Relaxed structures: Li3Sb

Superlattices of Li3Sb and Li3Bi were built with (110) interfaces. Each has n planes of Sb and then n of Bi, and n was varied. Each stands free: its atoms and lattice relaxed, so the two kinds of layer share one in-plane lattice. The two pure crystals are given unstrained, in the same structure.

Li6BiSb (P4/mmm), 1 + 1 superlattice, relaxed in PBEsol (VASP):
{"group": "P4/mmm", "cell": {"a": 4.647, "c": 6.56}, "sites": [["Bi", "1b", 0, 0, 0.5], ["Li", "1a", 0, 0, 0], ["Li", "1d", 0.5, 0.5, 0.5], ["Li", "4i", 0, 0.5, 0.2456], ["Sb", "1c", 0.5, 0.5, 0]]}

Li6BiSb (Pmmn), 2 + 2 superlattice, relaxed in PBEsol (VASP):
{"group": "Pmmn", "origin": 2, "cell": {"a": 4.648, "b": 6.556, "c": 9.297}, "sites": [["Bi", "2b", 0.25, 0.75, 0.1258], ["Li", "2a", 0.25, 0.25, 0.125], ["Li", "2a", 0.25, 0.25, 0.6237], ["Li", "4e", 0.25, 0.0028, 0.3776], ["Li", "4e", 0.25, 0.5029, 0.8714], ["Sb", "2b", 0.25, 0.75, 0.6234]]}
